Crystal record: Co2ZnNb2O8 (C2/c)

The starting structure is that of Zn3Ta2O8 (C2/c), with the Zn on one of its sites replaced by Co, and Ta replaced by Nb.

Method
VASP relaxed the atoms and the lattice in PBE+U, with PBE PAW potentials (O, Co, Zn, Nb_pv), a 520 eV cutoff, Gaussian smearing of 0.05 eV, U = 3.32 eV on Co d and 4×4×3 k-points along the computed cell's own vectors. r2SCAN was run once at that geometry, with no U, from the same starting spins. The spins are collinear and spin–orbit coupling is left out, so no moment has an orbital part. An atom's moment is the part within a sphere round it, so the atoms' moments needn't add up to the cell's. In a test, such moments on V to Ni lay typically 0.2 to 0.4 μB from measured ordered moments. In a test, a search of spin orders like the one below ended with antiparallel spins for three in four known antiferromagnets, and with parallel ones for seven in eight ferromagnets.

Computing times, on virtual CPUs of a shared server
Method | k-points | Work | Runs | Total CPU time
PBE+U (VASP) | 4×4×3 | 1 cell of 26 atoms, relaxed | 6 | 6.3 h
r2SCAN (VASP) | 4×4×3 | 1 cell of 26 atoms, fixed geometry | 1 | 94 min
A total includes any relaxation, mostly from another method's geometry, and further runs for band edges, spin states, other properties or references, whose cells and meshes can differ.

The PBE+U formation energy is against the pure elements, each relaxed by the same method but with no U on Co. It includes the fitted corrections of Wang et al. (2021) that the Materials Project uses: −0.687 eV for each O and −1.638 eV for each Co. In a test on known compounds, such values lay typically 0.05 eV per atom from measured enthalpies, and over 0.18 in one case of ten. It doesn't show whether the crystal is stable against other compounds.

Results
Net spin moment of the 26-atom cell: PBE+U gives 0.00 μB, r2SCAN gives 0.00 μB
Formation energy: PBE+U gives −2.315 eV/atom
Volume: PBE+U gives 12.88 Å³ per atom

In PBE+U the state given has antiparallel spins that cancel, and a gap at the computed k-points. Its spins started with sizes of 4 μB on Co. The crystal was first relaxed from a start with parallel spins, and two other patterns of signs were then tried at that geometry. The lower lay 11 meV per atom of Co below the first state, so it was relaxed in its turn and is the one given. The first had parallel spins, with a net moment of 12.00 μB for this cell. An order that wasn't tried may lie lower. The relaxation kept the symmetry of the atoms and their starting spins. Any distortions of under 0.02 Å were then averaged out.

Structure
The crystal is monoclinic (C2/c). Its 26-atom cell in extended XYZ format, in Å:
26
Lattice="4.5161 -4.2405 -0.0002 4.5161 4.2405 -0.0002 -4.254 0 8.7432" pbc="T T T"
O 2.141 -1.045 1.264
O 4.764 -1.045 3.108
O 2.637 1.045 7.479
O 0.014 1.045 5.635
O 0.182 -1.175 7.985
O 2.469 -1.175 5.129
O 4.596 1.175 0.757
O 2.309 1.175 3.614
O 4.904 1.126 5.652
O -2.253 1.126 7.462
O 2.497 -3.391 3.464
O 4.409 -3.391 0.907
O 2.282 3.391 5.279
O 0.37 3.391 7.836
O 7.031 -1.126 1.281
O -0.126 -1.126 3.09
Co 3.802 0.151 4.37
Co 3.104 0.151 0.001
Co 0.977 -0.151 4.372
Co 1.674 -0.151 8.742
Zn 1.326 2.251 6.557
Zn 3.453 -2.251 2.186
Nb 0.036 -3.061 7.593
Nb 2.615 -3.061 5.522
Nb 4.742 3.061 1.15
Nb 2.163 3.061 3.221

Spin moments in μB, in the same order of atoms:
PBE+U: −0.03 0.03 0.03 −0.03 0.01 −0.01 −0.01 0.01 0.02 −0.02 0.00 0.00 0.00 0.00 0.02 −0.02 2.68 −2.68 −2.68 2.68 0.00 0.00 0.02 −0.02 −0.02 0.02
r2SCAN: −0.04 0.04 0.04 −0.04 0.01 −0.01 −0.01 0.01 0.04 −0.04 0.00 0.00 0.00 0.00 0.04 −0.04 2.62 −2.62 −2.62 2.62 0.00 0.00 0.01 −0.01 −0.01 0.01